CsCP (R3m)

CsCP was modelled from KCN (Cc) by replacing N by P, then replacing K by Cs.

How was it computed?
The geometry is from r2SCAN (our DFT code, 500 eV cutoff) under symmetry constraints. Values from the hybrid HSE06 (VASP) and PBEsol (our DFT code) follow a separate relaxation.

Computing times, on virtual CPUs of a shared AMD EPYC server
Method | k-points | One run
r2SCAN (our DFT code) | 7×7×3 | 69 s on 1 CPU
PBEsol (our DFT code) | 7×7×3 | 39 s on 1 CPU
LAK (VASP) | 7×7×3 | not given
TM (VASP) | 7×7×3 | not given
HSE06 (VASP) | 4×4×2 | not given
HISS+SOC (our DFT code) | 4×4×2 | 4.3 min on 2 CPUs
RPA@r2SCAN (VASP) | n/a | not given
One run is the wall time to compute the 6-atom cell from scratch, at fixed geometry with those k-points, plus any analysis of its bands, orbitals and charges, which differs between methods. Semilocal runs correct the energies, forces and stresses of HSE06 (VASP) and HISS+SOC (our DFT code) for a coarse k-mesh, and a single run's time leaves them out. The RPA's time for a cell covers about twenty starts of its program, on the primitive cell and several k-meshes, which count as one run.

The formation energy's elemental references include diamond-cubic C and orthorhombic P. The HSE06 k-mesh is coarse, which can put its gap about 0.05 eV off.

Where are the atoms?
The crystal is trigonal (R3m). Its 6-atom cell in extended XYZ format, in Å:
6
Lattice="-4.5438 -2.6234 -0.0284 -4.5438 2.6234 -0.0284 3.0947 0 -10.45" pbc="T T T"
C -4.493 -1.312 -6.955
C -6.041 1.312 -1.73
P 0.06 1.312 -8.514
P -1.487 -1.312 -3.289
Cs -4.534 -1.312 -0.506
Cs -2.986 1.312 -5.731

What is known of its stability?
At 0 K, r2SCAN finds no imaginary vibration at the zone centre, though the machine-learned potential PET-OMat-S finds a vibration that is very soft or unstable. In r2SCAN it is unstable against its elements. The RPA's numerical error is about 5 meV per atom in a crystal with a clear gap and 15 in one without, or at times three times that, so it doesn't resolve smaller differences. In RPA@r2SCAN (VASP), at the r2SCAN geometry, this crystal's formation energy from the elements is 0.301 eV/atom.

What does the calculation predict?
Property | Method and value
Band gap (eV) | r2SCAN gives 3.25, HSE06 gives 4.22, PBEsol gives 2.78
Formation energy (eV/atom) | r2SCAN gives 0.389, HSE06 gives 0.505, PBEsol gives 0.603
Volume per atom (Å³) | r2SCAN gives 41.60, HSE06 gives 42.43, PBEsol gives 39.21
Mean static permittivity | r2SCAN gives 4.5, PBEsol gives 4.9

In r2SCAN the valence edge is mainly C p and P p; the conduction edge is mainly C p and P p. Local-orbital LDA in the program CP2K disagrees on the volume per atom, giving 35.59 Å³. LDA in the program GPAW disagrees on the volume per atom, giving 35.95 Å³.